Relaxed structures: HfGe2SiO8

One point defect at a time was put into HfGe2SiO8: O vacancy (next to 1 Ge, 1 Hf and 1 Si); Ge vacancy (site 1 of 2); Ge vacancy (site 2 of 2). The perfect cell has 24 atoms. Its lattice was held, and the atoms relaxed.

A neutral O vacancy (next to 1 Ge, 1 Hf and 1 Si) in HfGe2SiO8 (P2), 24-atom cell, relaxed in PBE (Quantum ESPRESSO):
23
Lattice="-4.3775 0 -4.7096 4.7156 0 -5.0116 -4.5465 -5.3201 0.151" pbc="T T T"
O -3.389 -4.663 -8.567
O -0.808 -0.53 -8.04
O -0.898 -3.329 -7.887
Ge -2.012 -1.746 -7.189
Si -4.304 -4.459 -7.122
O -3.174 -3.241 -6.441
O 1.41 -0.452 -6.406
O -3.208 -0.474 -6.332
O -5.203 -4.763 -5.651
O -0.998 -2.085 -5.607
Ge 0.199 -0.885 -4.861
Hf -2.04 -3.817 -4.846
Ge -4.519 -0.746 -4.798
Hf -6.655 -3.762 -4.624
O 1.401 -2.023 -4.073
O -3.197 -1.984 -3.98
O -3.503 -4.715 -3.783
O -0.955 -0.501 -3.249
O -1.084 -3.281 -3.108
Ge -2.226 -1.778 -2.407
Si -4.396 -4.492 -2.338
O -3.397 -3.286 -1.592
O -1.258 -2.093 -0.822

A neutral Ge vacancy (site 1 of 2) in HfGe2SiO8 (P2), 24-atom cell, spin-polarized, relaxed in PBE (Quantum ESPRESSO):
23
Lattice="-4.3775 0 -4.7096 4.7156 0 -5.0116 -4.5465 -5.3201 0.151" pbc="T T T"
O -3.291 -4.59 -8.46
O -0.778 -0.311 -8.378
Si -4.405 -4.533 -7.154
O 1.274 -0.582 -6.496
O -3.462 -3.374 -6.307
O -3.261 -0.311 -6.052
O -0.748 -4.59 -5.971
O -5.293 -4.847 -5.686
O -1.008 -2.089 -5.6
Ge 0.169 -0.922 -4.861
Hf -2.093 -3.714 -4.824
Ge -4.378 -0.857 -4.71
Hf -6.662 -3.714 -4.595
O 1.346 -2.089 -4.122
O -3.146 -1.992 -3.964
O -3.462 -4.847 -3.733
O -0.936 -0.582 -3.226
O -5.293 -3.374 -3.112
O -1.109 -3.24 -3.056
Ge -2.189 -1.759 -2.355
Si -4.35 -4.533 -2.266
O -3.269 -3.24 -1.654
O -1.231 -1.992 -0.746

A neutral Ge vacancy (site 2 of 2) in HfGe2SiO8 (P2), 24-atom cell, spin-polarized, relaxed in PBE (Quantum ESPRESSO):
23
Lattice="-4.3775 0 -4.7096 4.7156 0 -5.0116 -4.5465 -5.3201 0.151" pbc="T T T"
O -3.401 -4.715 -8.669
O -0.808 -0.498 -8.156
Si -4.367 -4.465 -7.212
Ge -2.02 -1.616 -7.215
O -3.312 -3.238 -6.581
O 1.489 -0.379 -6.614
O -3.232 -0.498 -6.275
O -5.194 -4.723 -5.774
O -0.638 -4.715 -5.762
O -1.147 -2.126 -5.722
Hf -2.298 -3.856 -4.903
Ge -4.378 -0.882 -4.71
Hf -6.457 -3.856 -4.517
O 1.485 -2.126 -4
O -3.159 -2.045 -3.996
O -3.561 -4.723 -3.645
O -1.125 -3.265 -3.202
O -1.151 -0.379 -3.108
O -5.443 -3.238 -2.838
Ge -2.189 -1.847 -2.355
Si -4.388 -4.465 -2.207
O -3.253 -3.265 -1.508
O -1.219 -2.045 -0.714
